Crystal record: Y2NS (R-3m)

This crystal was modelled from Y2NSe (R-3m; itself made from YSe by substitution) by replacing Se by S.

Quantum ESPRESSO relaxed the cell in LDA, with GBRV 1.5 ultrasoft LDA pseudopotentials, cutoffs of 40 Ry for the orbitals and 320 Ry for the density, and Gaussian smearing of 0.1 eV. A copy was also relaxed with the machine-learned potential PET-OMat-S.

Computing times, on virtual CPUs of a shared server
Method | k-points | One run
LDA (Quantum ESPRESSO) | 11×11×11 | 97 s on 2 CPUs
TPSS (VASP) | 11×11×11 | not given
PET-OMat-S | n/a | under 1 s on 1 CPU
One run is the wall time to compute the 4-atom cell from scratch, at fixed geometry with those k-points, plus any analysis of its bands, orbitals and charges, which differs between methods.

The density of states is a broadened average over interpolated bands, and can be 20% or more from the value at the Fermi level itself. The formation energy's elemental references include the S8 molecule.

The crystal is trigonal (R-3m). Its primitive cell in POSCAR format:
Y2NS
1.0
-3.5582 0 0
-1.7791 3.0815 0
1.7791 -1.0272 -6.117
N S Y
1 1 2
Direct
0 0 0
0.5 0.5 0.5
0.2632 0.2632 0.7896
0.7368 0.7368 0.2104

Property | LDA | PET-OMat-S
Formation energy (eV/atom) | −2.203 | −1.914
Volume per atom (Å³) | 16.77 | 17.77
Bulk modulus (GPa) | n/a | 116
Density of states within 0.4 eV of E_F (states/eV per atom) | 0.27 | n/a

It has no band gap in LDA, and the states at the Fermi level are mainly Y d.

At 0 K, PET-OMat-S finds no imaginary vibration in a supercell of 32 atoms.